Relaxed structures: In2NAs

One point defect at a time was put into In2NAs: As vacancy; As interstitial. The perfect cell has 32 atoms. Its lattice was held, and the atoms relaxed.

A neutral As vacancy in In2NAs (P-4m2), 32-atom cell, relaxed in PBEsol (VASP):
{"group": "I-42m", "cell": {"a": 11.034, "c": 11.119}, "sites": [["As", "2b", 0, 0, 0.5], ["As", "4c", 0, 0.5, 0], ["As", "8i", 0.2266, 0.2266, 0.005], ["In", "8i", 0.0939, 0.0939, 0.158], ["In", "8i", 0.1349, 0.1349, 0.6394], ["In", "16j", 0.1268, 0.3731, 0.3466], ["N", "16j", 0.0038, 0.2502, 0.7442]]}

A neutral As interstitial in In2NAs (P-4m2), 32-atom cell, relaxed in PBEsol (VASP):
33
Lattice="0 -7.802 5.5596 0 7.802 5.5596 -7.802 0 -5.5596" pbc="T T T"
As -7.758 0.036 -5.445
In -5.763 0.008 -3.816
N -5.882 -1.922 -2.746
In -7.433 2.071 -1.596
As -7.765 -3.867 0.041
As -3.924 -3.798 -0.047
As -3.943 0.039 0.172
As -3.937 3.9 0.175
In -1.904 -0.821 1.48
In -2.002 -4.19 1.599
In -5.805 -3.844 1.701
In -6.015 -0.013 1.703
In -5.967 3.933 1.75
N -2.103 -5.945 2.813
N -5.647 -5.805 2.767
N -5.901 -1.941 2.813
As -2.613 1.347 2.813
N -6.373 1.94 2.761
N -1.361 2.599 2.813
N -2.02 -2.413 2.866
In -3.973 -2.055 3.924
In -0.027 -2.007 3.876
In -3.952 5.999 3.883
In -3.884 -5.83 4.025
In -0.348 -5.844 4.028
In -4.781 2.056 4.146
As -3.921 0.017 5.455
As -0.06 0.023 5.451
As -0.025 3.997 5.586
In -1.889 -3.473 7.222
In -1.988 0.076 7.161
N -1.963 -1.687 8.419
In -0.002 -1.845 9.485
